Relaxed structures: AlVC2

Films of AlVC2 with (10-10) faces were cut to different thicknesses. Each has the bulk's composition, and bare surfaces. Indices refer to the conventional cell of the ordered crystal (P63mc). The in-plane lattice was held at the bulk's, and all atoms relaxed.

The (10-10) surface of AlVC2 (P63mc), 5.7 Å film, relaxed in PBEsol (VASP):
16
Lattice="3.2917 0 0 0 9.825 0 0 0 17.7514" pbc="T T F"
C 0 7.204 6.514
Al 0 9.237 6.811
V 1.646 6.402 7.108
C 1.646 0.438 7.28
C 1.646 4.414 7.474
V 1.646 2.337 7.95
Al 0 4.498 8.582
C 0 2.334 8.875
C 1.646 7.246 8.876
Al 1.646 9.41 9.17
V 0 7.249 9.802
C 0 9.327 10.278
C 0 5.35 10.471
V 0 1.49 10.643
Al 1.646 4.325 10.94
C 1.646 2.292 11.237

The (10-10) surface of AlVC2 (P63mc), 8.6 Å film, relaxed in PBEsol (VASP):
24
Lattice="3.2917 0 0 0 9.825 0 0 0 20.6022" pbc="T T F"
C 0 7.203 6.633
Al 0 9.223 6.807
C 1.646 0.407 7.262
C 1.646 4.417 7.349
V 1.646 6.436 7.255
V 1.646 2.362 7.771
Al 0 4.399 8.452
C 0 2.353 8.708
C 1.646 7.231 9.101
Al 1.646 9.384 9.197
V 0 6.761 10.021
C 0 0.031 10.23
C 0 4.944 10.373
V 0 1.849 10.581
Al 1.646 4.471 11.406
C 1.646 2.319 11.501
C 0 7.265 11.894
Al 0 9.312 12.15
V 1.646 7.275 12.831
V 1.646 1.523 13.347
C 1.646 5.319 13.341
C 1.646 9.33 13.253
Al 0 4.311 13.796
C 0 2.291 13.969

The (10-10) surface of AlVC2 (P63mc), 11.4 Å film, relaxed in PBEsol (VASP):
32
Lattice="3.2917 0 0 0 9.825 0 0 0 23.453" pbc="T T F"
C 0 7.23 6.681
Al 0 9.241 6.804
C 1.646 0.416 7.251
C 1.646 4.455 7.326
V 1.646 6.476 7.315
V 1.646 2.37 7.718
Al 0 4.421 8.413
C 0 2.358 8.641
C 1.646 7.206 9.194
Al 1.646 9.347 9.206
C 0 0.023 10.229
V 0 6.743 10.152
C 0 4.912 10.33
V 0 1.851 10.488
Al 1.646 4.36 11.307
C 1.646 2.316 11.39
C 0 7.228 12.063
Al 0 9.273 12.146
V 1.646 6.763 12.965
C 1.646 0 13.123
C 1.646 4.935 13.224
V 1.646 1.83 13.301
Al 0 4.435 14.247
C 0 2.294 14.259
C 1.646 7.271 14.812
Al 1.646 9.334 15.04
V 0 7.283 15.735
V 0 1.564 16.138
C 0 9.368 16.127
C 0 5.329 16.202
Al 1.646 4.328 16.649
C 1.646 2.318 16.772

The (10-10) surface of AlVC2 (P63mc), 14.3 Å film, relaxed in PBEsol (VASP):
40
Lattice="3.2917 0 0 0 9.825 0 0 0 26.3039" pbc="T T F"
C 0 7.239 6.686
Al 0 9.247 6.8
C 1.646 0.421 7.248
C 1.646 4.466 7.327
V 1.646 6.491 7.325
V 1.646 2.376 7.713
Al 0 4.431 8.41
C 0 2.359 8.63
C 1.646 7.214 9.209
Al 1.646 9.341 9.201
V 0 6.777 10.184
C 0 9.823 10.237
C 0 4.946 10.313
V 0 1.825 10.464
C 1.646 2.327 11.342
Al 1.646 4.389 11.266
C 0 7.207 12.125
Al 0 9.253 12.169
C 1.646 0.008 13.132
V 1.646 6.757 13.074
V 1.646 1.845 13.23
C 1.646 4.921 13.172
Al 0 4.34 14.135
C 0 2.295 14.179
C 1.646 7.24 14.962
Al 1.646 9.301 15.038
V 0 6.738 15.84
C 0 0.033 15.991
V 0 1.864 16.12
C 0 4.91 16.067
C 1.646 2.301 17.095
Al 1.646 4.428 17.103
C 0 7.271 17.674
Al 0 9.343 17.894
V 1.646 7.288 18.591
V 1.646 1.579 18.979
C 1.646 9.379 18.976
C 1.646 5.334 19.056
Al 0 4.335 19.504
C 0 2.326 19.618
